Relaxed structures from a DFT study of interstitial Cu in ZnO (P63mc)

They can include metastable forms, forms that only their symmetry keeps from distorting, and reference structures, such as a clean host or a free molecule. Many lattices were held, and may come from another functional.

A supercell with the defect (1 Cu, 36 O and 36 Zn atoms, charge +1), relaxed in r2SCAN:
73
Lattice="9.7223 0 0 4.8612 8.4198 0 0 0 10.4402" pbc="T T T"
Zn 3.271 1.889 0.023
Zn 6.455 1.87 0.013
Zn 4.866 4.679 0.007
Zn 8.094 4.708 0.012
Zn 11.334 4.665 0.006
Zn 6.485 7.455 0.023
Zn 9.745 7.476 0.007
Zn 12.973 7.505 0.006
Cu 10.497 1.423 0.888
O 3.262 1.83 2.023
O 6.52 1.852 1.983
O 8.135 4.649 1.983
O 11.348 4.648 1.981
O 4.871 4.669 1.977
O 6.524 7.482 2.024
O 9.747 7.466 1.978
O 12.988 7.489 1.981
O 9.791 1.828 2.493
Zn 4.908 0.905 2.609
Zn 3.258 3.723 2.602
Zn 6.489 3.733 2.585
Zn 4.882 6.537 2.602
Zn 8.147 6.516 2.608
Zn 11.367 6.53 2.576
Zn 8.078 0.897 2.698
Zn 9.739 3.775 2.697
Zn 1.836 0.808 2.949
O 4.855 0.921 4.583
O 3.265 3.734 4.578
O 6.474 3.75 4.558
O 4.884 6.537 4.579
O 8.115 6.567 4.583
O 11.342 6.553 4.551
O 8.08 0.921 4.698
O 9.726 3.773 4.698
O 1.66 0.916 4.859
Zn 6.444 1.9 5.188
Zn 9.707 1.884 5.21
Zn 4.87 4.677 5.228
Zn 8.063 4.704 5.187
Zn 11.398 4.703 5.183
Zn 12.973 7.43 5.183
Zn 9.742 7.478 5.229
Zn 3.321 1.913 5.29
Zn 6.49 7.402 5.289
O 6.392 1.908 7.162
O 4.855 4.677 7.203
O 8.022 4.73 7.162
O 11.409 4.71 7.157
O 12.965 7.405 7.157
O 9.726 7.478 7.212
O 3.247 1.892 7.254
O 9.652 1.907 7.325
O 6.464 7.462 7.254
Zn 7.925 0.835 7.601
Zn 9.716 3.937 7.6
Zn 1.634 0.922 7.695
Zn 6.461 3.749 7.846
Zn 4.841 0.919 7.864
Zn 3.25 3.758 7.864
Zn 4.848 6.524 7.864
Zn 11.34 6.545 7.863
Zn 8.103 6.567 7.865
Zn 9.417 2.052 9.43
O 7.944 0.873 9.636
O 9.701 3.914 9.636
O 1.598 0.951 9.747
O 4.839 0.928 9.834
O 3.242 3.742 9.837
O 6.493 3.739 9.824
O 11.36 6.542 9.829
O 4.864 6.553 9.837
O 8.101 6.577 9.834

A supercell with the defect (1 Cu, 96 O and 96 Zn atoms, charge +1), relaxed in r2SCAN:
193
Lattice="12.9631 0 0 6.4815 11.2264 0 0 0 15.6603" pbc="T T T"
Zn 3.298 1.892 0.021
Zn 6.476 1.874 0.006
Zn 9.675 1.87 0.006
Zn 4.862 4.683 0.004
Zn 8.105 4.677 0
Zn 11.32 4.72 0.006
Zn 6.478 7.481 0.005
Zn 9.718 7.488 0.007
Zn 12.971 7.481 0
Zn 16.207 7.483 0.007
Zn 8.113 10.231 0.022
Zn 11.358 10.283 0.01
Zn 14.591 10.286 0
Cu 13.753 1.415 0.839
O 3.268 1.839 2.02
O 6.504 1.867 1.983
O 9.748 1.859 1.975
O 4.86 4.665 1.983
O 8.119 4.667 1.979
O 11.364 4.659 1.975
O 14.588 4.657 1.972
O 6.491 7.49 1.984
O 9.736 7.465 1.983
O 12.975 7.468 1.98
O 16.214 7.477 1.984
O 8.143 10.281 2.02
O 11.363 10.278 1.988
O 14.603 10.286 1.98
O 17.844 10.296 1.972
O 13.024 1.836 2.425
Zn 4.914 0.916 2.633
Zn 8.12 0.927 2.614
Zn 3.244 3.73 2.631
Zn 6.49 3.741 2.606
Zn 9.736 3.732 2.618
Zn 4.872 6.541 2.604
Zn 8.106 6.54 2.607
Zn 11.357 6.535 2.615
Zn 14.598 6.535 2.607
Zn 9.766 9.317 2.634
Zn 12.988 9.339 2.607
Zn 16.222 9.347 2.607
Zn 6.493 9.356 2.632
Zn 11.314 0.904 2.685
Zn 12.974 3.782 2.686
Zn 1.82 0.818 2.921
O 4.874 0.929 4.609
O 8.113 0.934 4.59
O 3.246 3.732 4.61
O 6.488 3.738 4.583
O 9.732 3.737 4.597
O 4.871 6.544 4.581
O 8.11 6.547 4.584
O 11.35 6.542 4.591
O 14.595 6.538 4.587
O 9.735 9.349 4.609
O 6.495 9.357 4.611
O 12.974 9.351 4.584
O 16.22 9.353 4.587
O 11.333 0.922 4.664
O 12.971 3.759 4.664
O 1.673 0.907 4.817
Zn 6.499 1.873 5.222
Zn 9.717 1.873 5.249
Zn 12.959 1.875 5.249
Zn 4.875 4.68 5.215
Zn 8.104 4.678 5.208
Zn 11.34 4.683 5.25
Zn 6.487 7.473 5.215
Zn 9.731 7.471 5.222
Zn 12.975 7.48 5.208
Zn 16.214 7.48 5.206
Zn 11.361 10.282 5.233
Zn 14.595 10.285 5.208
Zn 3.309 1.894 5.316
Zn 14.602 4.683 5.257
Zn 8.118 10.223 5.317
Zn 17.831 10.275 5.257
O 6.48 1.873 7.199
O 9.718 1.867 7.229
O 4.869 4.681 7.193
O 8.093 4.683 7.186
O 11.343 4.683 7.23
O 14.588 4.678 7.237
O 6.482 7.475 7.193
O 9.719 7.485 7.199
O 12.966 7.489 7.186
O 16.211 7.48 7.185
O 11.349 10.287 7.21
O 14.581 10.286 7.186
O 17.826 10.286 7.237
O 3.255 1.871 7.281
O 12.959 1.873 7.25
O 8.108 10.278 7.281
Zn 8.089 0.923 7.817
Zn 11.339 0.933 7.848
Zn 6.483 3.743 7.827
Zn 12.963 3.746 7.848
Zn 3.26 3.757 7.84
Zn 9.706 3.751 7.806
Zn 4.862 6.547 7.826
Zn 8.102 6.547 7.827
Zn 11.347 6.565 7.818
Zn 14.585 6.565 7.814
Zn 6.478 9.33 7.839
Zn 16.19 9.344 7.814
Zn 12.969 9.351 7.832
Zn 1.618 0.937 7.858
Zn 4.883 0.922 7.853
Zn 9.745 9.343 7.853
O 4.861 0.929 9.829
O 8.072 0.923 9.796
O 3.26 3.749 9.814
O 6.478 3.743 9.807
O 9.695 3.759 9.783
O 4.859 6.551 9.807
O 8.101 6.553 9.807
O 11.339 6.582 9.796
O 14.579 6.575 9.793
O 6.486 9.337 9.814
O 16.18 9.347 9.792
O 9.73 9.36 9.829
O 12.96 9.358 9.812
O 1.598 0.949 9.868
O 11.327 0.936 9.856
O 12.956 3.756 9.857
Zn 3.253 1.883 10.418
Zn 6.475 1.879 10.441
Zn 9.67 1.894 10.37
Zn 12.939 1.886 10.44
Zn 4.873 4.688 10.448
Zn 8.085 4.689 10.441
Zn 11.298 4.713 10.37
Zn 14.615 4.71 10.376
Zn 6.48 7.471 10.448
Zn 9.713 7.489 10.442
Zn 12.963 7.493 10.44
Zn 16.205 7.485 10.435
Zn 17.813 10.249 10.375
Zn 8.099 10.276 10.418
Zn 14.577 10.289 10.44
Zn 11.35 10.288 10.453
O 3.243 1.886 12.411
O 6.454 1.881 12.421
O 9.63 1.911 12.355
O 4.864 4.682 12.426
O 8.08 4.689 12.42
O 11.261 4.736 12.355
O 14.647 4.725 12.361
O 6.478 7.477 12.426
O 9.699 7.501 12.421
O 12.961 7.482 12.423
O 16.209 7.48 12.413
O 17.814 10.209 12.36
O 8.089 10.278 12.411
O 11.34 10.292 12.435
O 14.583 10.292 12.422
O 12.896 1.908 12.532
Zn 11.143 0.827 12.82
Zn 12.955 3.965 12.819
Zn 1.65 0.915 12.917
Zn 3.252 3.751 13.049
Zn 9.694 3.757 13.04
Zn 6.478 9.338 13.049
Zn 4.855 0.934 13.052
Zn 8.054 0.934 13.05
Zn 6.476 3.746 13.057
Zn 4.86 6.548 13.054
Zn 8.095 6.551 13.058
Zn 11.319 6.589 13.05
Zn 14.593 6.577 13.06
Zn 16.183 9.33 13.06
Zn 9.72 9.359 13.052
Zn 12.962 9.355 13.054
Zn 12.642 2.056 14.626
O 11.179 0.872 14.849
O 12.935 3.916 14.849
O 1.637 0.925 14.946
O 4.86 0.928 15.035
O 8.074 0.928 15.026
O 3.237 3.738 15.031
O 6.481 3.743 15.039
O 9.733 3.736 15.021
O 4.862 6.549 15.035
O 8.102 6.55 15.039
O 14.592 6.546 15.033
O 11.335 6.577 15.025
O 6.484 9.36 15.031
O 9.729 9.361 15.035
O 12.971 9.351 15.033
O 16.211 9.35 15.033
Zn 14.577 4.669 15.656
Zn 17.829 10.301 15.656

A supercell with the defect (1 Cu, 36 O and 36 Zn atoms, charge +1), relaxed in HSE06 with r2SCAN's correction to the forces for the k-mesh:
73
Lattice="9.7644 0 0 4.8822 8.4562 0 0 0 10.4873" pbc="T T T"
Zn 3.291 1.899 0.021
Zn 6.492 1.88 0.01
Zn 4.886 4.701 0.007
Zn 8.132 4.717 0.01
Zn 11.381 4.688 0.003
Zn 6.514 7.482 0.021
Zn 9.782 7.51 0.009
Zn 13.024 7.536 0.003
Cu 10.543 1.431 0.899
O 3.272 1.842 2.033
O 6.546 1.862 1.993
O 4.891 4.692 1.987
O 8.169 4.672 1.993
O 11.394 4.672 1.99
O 6.549 7.52 2.032
O 9.785 7.502 1.989
O 13.039 7.524 1.99
O 9.833 1.837 2.504
Zn 4.926 0.915 2.619
Zn 3.269 3.744 2.614
Zn 6.517 3.751 2.599
Zn 8.177 6.547 2.619
Zn 4.9 6.569 2.614
Zn 11.412 6.562 2.59
Zn 8.114 0.905 2.709
Zn 9.781 3.79 2.708
Zn 1.835 0.819 2.962
O 4.876 0.927 4.605
O 3.275 3.752 4.601
O 6.502 3.765 4.583
O 4.9 6.567 4.601
O 8.147 6.592 4.604
O 11.389 6.58 4.576
O 8.114 0.925 4.719
O 9.768 3.789 4.719
O 1.668 0.919 4.877
Zn 6.473 1.905 5.213
Zn 9.747 1.892 5.224
Zn 4.889 4.698 5.248
Zn 8.099 4.722 5.213
Zn 11.442 4.722 5.211
Zn 9.779 7.511 5.249
Zn 13.025 7.465 5.21
Zn 3.333 1.921 5.309
Zn 6.516 7.434 5.308
O 6.427 1.913 7.197
O 4.876 4.698 7.236
O 8.063 4.747 7.197
O 11.451 4.73 7.195
O 13.018 7.442 7.194
O 9.765 7.513 7.245
O 3.266 1.902 7.284
O 6.494 7.491 7.283
O 9.704 1.909 7.357
Zn 7.96 0.838 7.651
Zn 1.657 0.918 7.718
Zn 9.758 3.953 7.652
Zn 4.866 0.925 7.898
Zn 3.263 3.777 7.897
Zn 6.489 3.766 7.879
Zn 4.868 6.554 7.897
Zn 8.138 6.592 7.899
Zn 11.387 6.575 7.895
Zn 9.502 2.032 9.439
O 7.997 0.887 9.691
O 9.743 3.906 9.692
O 1.597 0.961 9.799
O 4.864 0.934 9.879
O 3.254 3.759 9.88
O 6.517 3.757 9.866
O 4.884 6.583 9.88
O 8.135 6.599 9.879
O 11.403 6.572 9.872

A supercell with the defect (1 Cu, 36 O and 36 Zn atoms, charge +1), relaxed in PBEsol with r2SCAN's correction to the forces for the k-mesh:
73
Lattice="9.708 0 0 4.854 8.4074 0 0 0 10.449" pbc="T T T"
Zn 3.265 1.888 0.031
Zn 6.445 1.869 0.017
Zn 4.86 4.672 0.008
Zn 8.081 4.702 0.017
Zn 11.321 4.657 0.009
Zn 6.474 7.445 0.031
Zn 9.73 7.466 0.009
Zn 12.958 7.493 0.009
Cu 10.493 1.413 0.877
O 3.259 1.83 2.029
O 6.51 1.849 1.984
O 8.123 4.641 1.985
O 11.334 4.643 1.982
O 4.865 4.662 1.977
O 6.514 7.468 2.029
O 9.732 7.456 1.978
O 12.968 7.475 1.981
O 9.777 1.825 2.472
Zn 4.901 0.903 2.615
Zn 3.254 3.72 2.608
Zn 6.48 3.728 2.592
Zn 4.874 6.526 2.608
Zn 8.136 6.506 2.615
Zn 11.349 6.521 2.582
Zn 8.068 0.894 2.695
Zn 9.728 3.768 2.694
Zn 1.829 0.81 2.951
O 4.849 0.919 4.587
O 3.26 3.731 4.582
O 6.466 3.745 4.562
O 4.876 6.528 4.581
O 11.324 6.544 4.555
O 8.105 6.557 4.587
O 8.071 0.922 4.692
O 9.713 3.765 4.693
O 1.654 0.918 4.859
Zn 6.437 1.895 5.193
Zn 9.689 1.884 5.225
Zn 4.864 4.671 5.236
Zn 8.054 4.696 5.192
Zn 11.38 4.696 5.189
Zn 12.954 7.422 5.189
Zn 9.728 7.468 5.239
Zn 3.316 1.91 5.29
Zn 6.481 7.392 5.29
O 6.381 1.904 7.167
O 4.847 4.669 7.209
O 8.008 4.724 7.166
O 11.39 4.702 7.162
O 12.945 7.392 7.162
O 9.71 7.467 7.219
O 3.24 1.889 7.255
O 9.634 1.905 7.326
O 6.453 7.451 7.255
Zn 7.906 0.829 7.618
Zn 9.699 3.937 7.617
Zn 1.629 0.921 7.696
Zn 4.83 0.917 7.874
Zn 6.452 3.741 7.855
Zn 3.244 3.751 7.873
Zn 4.841 6.514 7.873
Zn 11.322 6.535 7.874
Zn 8.088 6.557 7.874
Zn 9.403 2.05 9.432
O 7.932 0.871 9.649
O 9.687 3.912 9.648
O 1.605 0.945 9.748
O 4.831 0.928 9.842
O 3.239 3.737 9.843
O 6.484 3.734 9.83
O 4.859 6.543 9.843
O 11.344 6.533 9.837
O 8.087 6.567 9.842
